Relaxed structures: GaAl7P2As6

In GaAl7P2As6, every P atom was replaced by N or Sb. Each began in the structure of GaAl7P2As6, and the atoms and the lattice relaxed within its symmetry.

GaAl7P2As6 (Pm), relaxed in r2SCAN (VASP):
{"group": "Pm", "cell": {"a": 6.887, "b": 3.978, "c": 13.187, "beta": 100.04}, "sites": [["Al", "1a", 0.256, 0, 0.7481], ["Al", "1a", 0.5022, 0, 0.5061], ["Al", "1a", 0.7495, 0, 0.2505], ["Al", "1b", 0.0003, 0.5, 0.501], ["Al", "1b", 0.2502, 0.5, 0.2492], ["Al", "1b", 0.5057, 0.5, 0.998], ["Al", "1b", 0.7441, 0.5, 0.7518], ["As", "1a", 0.0605, 0, 0.1853], ["As", "1a", 0.3135, 0, 0.9361], ["As", "1a", 0.8116, 0, 0.4388], ["As", "1b", 0.0613, 0.5, 0.6889], ["As", "1b", 0.3146, 0.5, 0.4393], ["As", "1b", 0.5632, 0.5, 0.1863], ["Ga", "1a", 0.9921, 0, 0.9952], ["P", "1a", 0.565, 0, 0.69], ["P", "1b", 0.8102, 0.5, 0.9353]]}

GaAl7N2As6 (Pm), unstable to distortion according to a learned potential, relaxed in PBEsol (VASP):
{"group": "Pm", "cell": {"a": 6.575, "b": 3.808, "c": 12.583, "beta": 100.53}, "sites": [["Al", "1a", 0.2961, 0, 0.7413], ["Al", "1a", 0.5214, 0, 0.5453], ["Al", "1a", 0.7453, 0, 0.2559], ["Al", "1b", 0.0113, 0.5, 0.5058], ["Al", "1b", 0.2521, 0.5, 0.2455], ["Al", "1b", 0.5378, 0.5, 0.982], ["Al", "1b", 0.7147, 0.5, 0.7604], ["As", "1a", 0.0456, 0, 0.1723], ["As", "1a", 0.3114, 0, 0.9326], ["As", "1a", 0.8064, 0, 0.4481], ["As", "1b", 0.0607, 0.5, 0.6978], ["As", "1b", 0.338, 0.5, 0.4497], ["As", "1b", 0.5659, 0.5, 0.1761], ["Ga", "1a", 0.9444, 0, 0.9692], ["N", "1a", 0.5695, 0, 0.7021], ["N", "1b", 0.7794, 0.5, 0.9159]]}

GaAl7Sb2As6 (Pm), relaxed in PBEsol (VASP):
{"group": "Pm", "cell": {"a": 7.105, "b": 4.101, "c": 13.601, "beta": 100.11}, "sites": [["Al", "1a", 0.2368, 0, 0.755], ["Al", "1a", 0.4955, 0, 0.4869], ["Al", "1a", 0.7501, 0, 0.2486], ["Al", "1b", 0.0002, 0.5, 0.4971], ["Al", "1b", 0.2488, 0.5, 0.2506], ["Al", "1b", 0.4857, 0.5, 0.005], ["Al", "1b", 0.7679, 0.5, 0.7457], ["As", "1a", 0.0662, 0, 0.193], ["As", "1a", 0.3096, 0, 0.9411], ["As", "1a", 0.8145, 0, 0.4346], ["As", "1b", 0.0691, 0.5, 0.6839], ["As", "1b", 0.3085, 0.5, 0.4332], ["As", "1b", 0.5604, 0.5, 0.1902], ["Ga", "1a", 0.0151, 0, 0.0108], ["Sb", "1a", 0.5569, 0, 0.6829], ["Sb", "1b", 0.8149, 0.5, 0.9415]]}
